Relaxed structures: GeSiO4

In GeSiO4 at 7.5 GPa, every Ge atom was replaced by C, Ti, Sn or Hf. Each began in the structure of GeSiO4, and the atoms and the lattice relaxed at 7.5 GPa within its symmetry.

CSiO4 (Imm2), at 7.5 GPa, relaxed in r2SCAN (VASP):
{"group": "Imm2", "cell": {"a": 4.786, "b": 7.242, "c": 7.935}, "sites": [["C", "4d", 0, 0.1719, 0.8326], ["O", "2a", 0, 0, 0.22], ["O", "2a", 0, 0, 0.9112], ["O", "4d", 0, 0.2886, 0.9679], ["O", "8e", 0.2281, 0.1872, 0.7346], ["Si", "4d", 0, 0.214, 0.1647]]}

CSiO4 (Imm2), at 7.5 GPa, relaxed in PBE (VASP):
{"group": "Imm2", "cell": {"a": 4.813, "b": 7.308, "c": 7.969}, "sites": [["C", "4d", 0, 0.1719, 0.8323], ["O", "2a", 0, 0, 0.2232], ["O", "2a", 0, 0, 0.9117], ["O", "4d", 0, 0.2885, 0.9675], ["O", "8e", 0.2278, 0.1867, 0.7339], ["Si", "4d", 0, 0.2129, 0.1649]]}

TiSiO4 (Imm2), at 7.5 GPa, relaxed in r2SCAN (VASP):
{"group": "Imm2", "cell": {"a": 5.476, "b": 7.7, "c": 9.186}, "sites": [["O", "2a", 0, 0, 0.0762], ["O", "2a", 0, 0, 0.7876], ["O", "4d", 0, 0.3208, 0.0302], ["O", "8e", 0.2354, 0.191, 0.2639], ["Si", "4d", 0, 0.1864, 0.1622], ["Ti", "4d", 0, 0.2221, 0.8479]]}

TiSiO4 (Imm2), at 7.5 GPa, relaxed in PBE (VASP):
{"group": "Imm2", "cell": {"a": 5.498, "b": 7.782, "c": 9.287}, "sites": [["O", "2b", 0, 0.5, 0.078], ["O", "2b", 0, 0.5, 0.7912], ["O", "4d", 0, 0.1803, 0.0291], ["O", "8e", 0.2358, 0.307, 0.2634], ["Si", "4d", 0, 0.3133, 0.1616], ["Ti", "4d", 0, 0.2784, 0.8478]]}

SnSiO4 (Imm2), at 7.5 GPa, relaxed in r2SCAN (VASP):
{"group": "Imm2", "cell": {"a": 5.763, "b": 7.856, "c": 8.936}, "sites": [["O", "2b", 0, 0.5, 0.0709], ["O", "2b", 0, 0.5, 0.7468], ["O", "4d", 0, 0.1779, 0.0392], ["O", "8e", 0.224, 0.3226, 0.2704], ["Si", "4d", 0, 0.3186, 0.1686], ["Sn", "4d", 0, 0.2807, 0.8424]]}

SnSiO4 (Imm2), at 7.5 GPa, relaxed in PBE (VASP):
{"group": "Imm2", "cell": {"a": 5.794, "b": 7.937, "c": 8.964}, "sites": [["O", "2a", 0, 0, 0.0707], ["O", "2a", 0, 0, 0.742], ["O", "4d", 0, 0.3222, 0.0391], ["O", "8e", 0.224, 0.1762, 0.2719], ["Si", "4d", 0, 0.1813, 0.1689], ["Sn", "4d", 0, 0.2175, 0.8418]]}

HfSiO4 (Imm2), at 7.5 GPa, relaxed in r2SCAN (VASP):
{"group": "Imm2", "cell": {"a": 5.688, "b": 7.894, "c": 9.317}, "sites": [["Hf", "4d", 0, 0.2264, 0.8471], ["O", "2a", 0, 0, 0.0688], ["O", "2a", 0, 0, 0.774], ["O", "4d", 0, 0.32, 0.0422], ["O", "8e", 0.2278, 0.1774, 0.2626], ["Si", "4d", 0, 0.1796, 0.1641]]}

HfSiO4 (Imm2), at 7.5 GPa, relaxed in PBE (VASP):
{"group": "Imm2", "cell": {"a": 5.716, "b": 7.976, "c": 9.401}, "sites": [["Hf", "4d", 0, 0.2259, 0.847], ["O", "2a", 0, 0, 0.0695], ["O", "2a", 0, 0, 0.7755], ["O", "4d", 0, 0.3192, 0.0416], ["O", "8e", 0.2281, 0.178, 0.2626], ["Si", "4d", 0, 0.1794, 0.1638]]}
